Relaxed structures: Au2CuSn3

The amount of Ga in Au2CuSn3 was varied, by putting it in place of one Au atom in cells of 36 and 12 atoms. In each cell the atoms and the lattice relaxed.

Au2CuSn3 (P63/mmc), relaxed in PBEsol (GPAW):
{"group": "P6_3/mmc", "cell": {"a": 4.26, "c": 16.09}, "sites": [["Au", "4e", 0, 0, 0.1616], ["Cu", "2a", 0, 0, 0], ["Sn", "2d", "1/3", "2/3", 0.75], ["Sn", "4f", "1/3", "2/3", 0.0743]]}

Au2CuSn3 (P63/mmc), relaxed in r2SCAN+D3(BJ) (VASP):
{"group": "P6_3/mmc", "cell": {"a": 4.253, "c": 16.063}, "sites": [["Au", "4e", 0, 0, 0.1615], ["Cu", "2a", 0, 0, 0], ["Sn", "2d", "1/3", "2/3", 0.75], ["Sn", "4f", "1/3", "2/3", 0.0739]]}

Ga substituting for Au in Au2CuSn3 (P63/mmc), 8.33% Ga, relaxed in PBEsol (GPAW):
{"group": "P31m", "cell": {"a": 7.419, "c": 15.959}, "sites": [["Au", "1a", 0, 0, 0.1599], ["Au", "1a", 0, 0, 0.3384], ["Au", "1a", 0, 0, 0.6679], ["Au", "2b", "1/3", "2/3", 0.1617], ["Au", "2b", "1/3", "2/3", 0.3383], ["Au", "2b", "1/3", "2/3", 0.6611], ["Au", "2b", "1/3", "2/3", 0.8385], ["Cu", "1a", 0, 0, 0.5021], ["Cu", "1a", 0, 0, 0.9941], ["Cu", "2b", "1/3", "2/3", 0.0006], ["Cu", "2b", "1/3", "2/3", 0.5], ["Ga", "1a", 0, 0, 0.8376], ["Sn", "3c", 0, 0.3322, 0.0735], ["Sn", "3c", 0, 0.3326, 0.4256], ["Sn", "3c", 0, 0.3395, 0.7497], ["Sn", "3c", 0, 0.663, 0.9261], ["Sn", "3c", 0, 0.6675, 0.2499], ["Sn", "3c", 0, 0.6694, 0.5752]]}

Ga substituting for Au in Au2CuSn3 (P63/mmc), 25% Ga, relaxed in PBEsol (GPAW):
12
Lattice="-2.1647 3.7494 0 -2.1647 -3.7494 0 0 0 15.7222" pbc="T T T"
Cu 0 0 0.084
Sn -2.165 -1.25 1.149
Ga 0 0 2.551
Sn -2.165 1.25 3.956
Au 0 0 5.235
Sn -2.165 -1.25 6.646
Cu 0 0 7.823
Sn -2.165 1.25 9.033
Au 0 0 10.4
Sn -2.165 -1.25 11.782
Au 0 0 13.215
Sn -2.165 1.25 14.597

Ga substituting for Au in Au2CuSn3 (P63/mmc), 25% Ga, relaxed in r2SCAN+D3(BJ) (VASP):
12
Lattice="-2.1594 3.7402 0 -2.1594 -3.7402 0 0 0 15.7013" pbc="T T T"
Cu 0 0 0.089
Sn -2.159 -1.247 1.157
Ga 0 0 2.549
Sn -2.159 1.247 3.932
Au 0 0 5.225
Sn -2.159 -1.247 6.636
Cu 0 0 7.81
Sn -2.159 1.247 9.02
Au 0 0 10.384
Sn -2.159 -1.247 11.765
Au 0 0 13.202
Sn -2.159 1.247 14.586
